Relaxed structures: Hf2IrNi3Si4

In Hf2IrNi3Si4, one Hf atom in 8 was replaced by V or Zr. All runs used one cell of 40 atoms, in which the atoms and the lattice relaxed.

V substituting for Hf in Hf2IrNi3Si4 (P-4m2), 1 in 8, spin-polarized, relaxed in r2SCAN:
40
Lattice="0 7.441 0 -7.4533 0 0 3.7267 3.7205 9.8762" pbc="T T T"
Ni -3.727 3.722 0.025
Ir -5.593 5.581 0.03
Ir -1.86 5.581 0.03
Ni -3.727 7.44 0.025
Si -5.613 3.697 1.444
Si -1.84 3.697 1.444
Si -5.613 7.465 1.444
Si -1.84 7.465 1.444
V 0 1.86 2.279
Hf -3.727 1.86 2.468
Hf -3.727 5.581 2.467
Hf 0 5.581 2.498
Ni -5.605 3.702 3.632
Ni -1.849 3.702 3.632
Ni -5.605 7.46 3.632
Ni -1.849 7.46 3.632
Si -3.727 3.7 4.932
Si 0 3.71 4.94
Si -1.848 5.581 4.93
Si 1.848 5.581 4.93
Si -3.727 7.461 4.932
Si 0 7.452 4.94
Si -1.856 9.301 4.95
Si 1.856 9.301 4.95
Ni -3.727 5.581 6.216
Ni 0 5.581 6.261
Ni -3.727 9.301 6.275
Ni 0 9.301 6.279
Hf -1.853 3.711 7.404
Hf 1.853 3.711 7.404
Hf -1.853 7.45 7.404
Hf 1.853 7.45 7.404
Si -3.727 5.581 8.415
Si 0 5.581 8.453
Si -3.727 9.301 8.461
Si 0 9.301 8.473
Ni -3.727 3.728 9.863
Ir -1.872 5.581 9.859
Ir 1.872 5.581 9.859
Ni -3.727 7.433 9.863

V substituting for Hf in Hf2IrNi3Si4 (P-4m2), 1 in 8, spin-polarized, relaxed in PBEsol:
40
Lattice="0 7.4173 0 -7.4355 0 0 3.7178 3.7086 9.8351" pbc="T T T"
Ni -3.718 3.706 0.037
Ir -5.579 5.563 0.04
Ir -1.856 5.563 0.04
Ni -3.718 7.42 0.037
Si -5.614 3.675 1.441
Si -1.821 3.675 1.441
Si -5.614 7.451 1.441
Si -1.821 7.451 1.441
V 0 1.854 2.265
Hf -3.718 1.854 2.456
Hf -3.718 5.563 2.465
Hf 0 5.563 2.49
Ni -5.598 3.679 3.615
Ni -1.838 3.679 3.615
Ni -5.598 7.447 3.615
Ni -1.838 7.447 3.615
Si -3.718 3.685 4.902
Si 0 3.691 4.922
Si -1.844 5.563 4.899
Si 1.844 5.563 4.899
Si -3.718 7.441 4.902
Si 0 7.434 4.922
Si -1.851 9.272 4.939
Si 1.851 9.272 4.939
Ni -3.718 5.563 6.179
Ni 0 5.563 6.229
Ni -3.718 9.272 6.254
Ni 0 9.272 6.268
Hf -1.85 3.7 7.37
Hf 1.85 3.7 7.37
Hf -1.85 7.426 7.37
Hf 1.85 7.426 7.37
Si -3.718 5.563 8.366
Si 0 5.563 8.414
Si -3.718 9.272 8.431
Si 0 9.272 8.449
Ni -3.718 3.72 9.817
Ir -1.872 5.563 9.809
Ir 1.872 5.563 9.809
Ni -3.718 7.406 9.817

V substituting for Hf in Hf2IrNi3Si4 (P-4m2), 1 in 8, spin-polarized, relaxed in HSE06:
40
Lattice="0 7.4315 0 -7.4386 0 0 3.7193 3.7158 9.8807" pbc="T T T"
Ni -3.719 3.719 0.016
Ir -5.58 5.574 0.023
Ir -1.859 5.574 0.023
Ni -3.719 7.428 0.016
Si -5.596 3.695 1.44
Si -1.842 3.695 1.44
Si -5.596 7.452 1.44
Si -1.842 7.452 1.44
V 0 1.858 2.324
Hf -3.719 1.858 2.474
Hf -3.719 5.574 2.468
Hf 0 5.574 2.499
Ni -5.593 3.7 3.631
Ni -1.846 3.7 3.631
Ni -5.593 7.447 3.631
Ni -1.846 7.447 3.631
Si -3.719 3.698 4.936
Si 0 3.71 4.94
Si -1.846 5.574 4.937
Si 1.846 5.574 4.937
Si -3.719 7.449 4.936
Si 0 7.438 4.94
Si -1.857 9.289 4.947
Si 1.857 9.289 4.947
Ni -3.719 5.574 6.226
Ni 0 5.574 6.267
Ni -3.719 9.289 6.275
Ni 0 9.289 6.271
Hf -1.854 3.708 7.403
Hf 1.854 3.708 7.403
Hf -1.854 7.439 7.403
Hf 1.854 7.439 7.403
Si -3.719 5.574 8.431
Si 0 5.574 8.459
Si -3.719 9.289 8.463
Si 0 9.289 8.469
Ni -3.719 3.719 9.877
Ir -1.864 5.574 9.871
Ir 1.864 5.574 9.871
Ni -3.719 7.428 9.877

Zr substituting for Hf in Hf2IrNi3Si4 (P-4m2), 1 in 8, relaxed in r2SCAN:
40
Lattice="0 7.4814 0 -7.4857 0 0 3.7429 3.7407 9.8356" pbc="T T T"
Ni 0 3.742 0
Ni 0 7.48 0
Si -5.611 3.743 1.426
Si -1.874 3.743 1.426
Si -5.611 7.48 1.426
Si -1.874 7.48 1.426
Hf -3.743 1.87 2.463
Zr 0 1.87 2.485
Hf -3.743 5.611 2.456
Hf 0 5.611 2.462
Ni -5.604 3.751 3.622
Ni -1.882 3.751 3.622
Ni -5.604 7.472 3.622
Ni -1.882 7.472 3.622
Si -5.607 1.87 4.915
Si -1.879 1.87 4.915
Si -3.743 3.744 4.926
Si 0 3.747 4.912
Si -5.611 5.611 4.926
Si -1.875 5.611 4.926
Si -3.743 7.478 4.926
Si 0 7.475 4.912
Ni -3.743 5.611 6.228
Ni 0 5.611 6.216
Ni -3.743 9.352 6.219
Ni 0 9.352 6.203
Hf -1.871 3.742 7.371
Hf 1.871 3.742 7.371
Hf -1.871 7.48 7.371
Hf 1.871 7.48 7.371
Si -3.743 5.611 8.417
Si 0 5.611 8.406
Si -3.743 9.352 8.409
Si 0 9.352 8.399
Ni 0 3.739 9.831
Ir -1.867 5.611 9.833
Ir 1.867 5.611 9.833
Ni 0 7.483 9.831
Ir -1.87 9.352 9.83
Ir 1.87 9.352 9.83

Zr substituting for Hf in Hf2IrNi3Si4 (P-4m2), 1 in 8, relaxed in PBEsol:
40
Lattice="0 7.4719 0 -7.477 0 0 3.7385 3.7359 9.7811" pbc="T T T"
Ni 0 3.737 0
Ni 0 7.471 0
Si -5.606 3.737 1.418
Si -1.871 3.737 1.418
Si -5.606 7.471 1.418
Si -1.871 7.471 1.418
Hf -3.739 1.868 2.458
Zr 0 1.868 2.478
Hf -3.739 5.604 2.451
Hf 0 5.604 2.456
Ni -5.597 3.745 3.603
Ni -1.88 3.745 3.603
Ni -5.597 7.462 3.603
Ni -1.88 7.462 3.603
Si -5.602 1.868 4.887
Si -1.876 1.868 4.887
Si -3.739 3.739 4.898
Si 0 3.741 4.884
Si -1.873 5.604 4.898
Si 1.873 5.604 4.898
Si -3.739 7.469 4.898
Si 0 7.467 4.884
Ni -3.739 5.604 6.192
Ni 0 5.604 6.18
Ni -3.739 9.34 6.184
Ni 0 9.34 6.167
Hf -1.869 3.737 7.323
Hf 1.869 3.737 7.323
Hf -1.869 7.471 7.323
Hf 1.869 7.471 7.323
Si -3.739 5.604 8.37
Si 0 5.604 8.36
Si -3.739 9.34 8.363
Si 0 9.34 8.353
Ni 0 3.734 9.777
Ir -1.865 5.604 9.778
Ir 1.865 5.604 9.778
Ni 0 7.474 9.777
Ir -1.867 9.34 9.777
Ir 1.867 9.34 9.777

Zr substituting for Hf in Hf2IrNi3Si4 (P-4m2), 1 in 8, relaxed in HSE06:
40
Lattice="0 7.4543 0 -7.4592 0 0 3.7296 3.7271 9.8668" pbc="T T T"
Ni 0 0 0
Ni 0 3.728 0
Si -5.595 3.727 1.429
Si -1.864 3.727 1.429
Si -5.595 7.455 1.429
Si -1.864 7.455 1.429
Hf -3.73 1.864 2.468
Zr 0 1.864 2.488
Hf -3.73 5.591 2.461
Hf 0 5.591 2.468
Ni -5.585 3.735 3.627
Ni -1.874 3.735 3.627
Ni -5.585 7.446 3.627
Ni -1.874 7.446 3.627
Si -5.589 1.864 4.931
Si -1.87 1.864 4.931
Si -3.73 3.729 4.94
Si 0 3.731 4.927
Si -5.591 5.591 4.939
Si -1.868 5.591 4.939
Si -3.73 7.452 4.94
Si 0 7.45 4.927
Ni 0 5.591 6.242
Ni -3.73 9.318 6.246
Ni 0 9.318 6.232
Ni -3.73 5.591 6.251
Hf -1.864 3.728 7.397
Hf 1.864 3.728 7.397
Hf -1.864 7.454 7.397
Hf 1.864 7.454 7.397
Si -3.73 5.591 8.443
Si 0 5.591 8.435
Si -3.73 9.318 8.439
Si 0 9.318 8.431
Ni 0 3.726 9.865
Ir -1.862 5.591 9.863
Ir 1.862 5.591 9.863
Ni 0 7.456 9.865
Ir -1.863 9.318 9.864
Ir 1.863 9.318 9.864
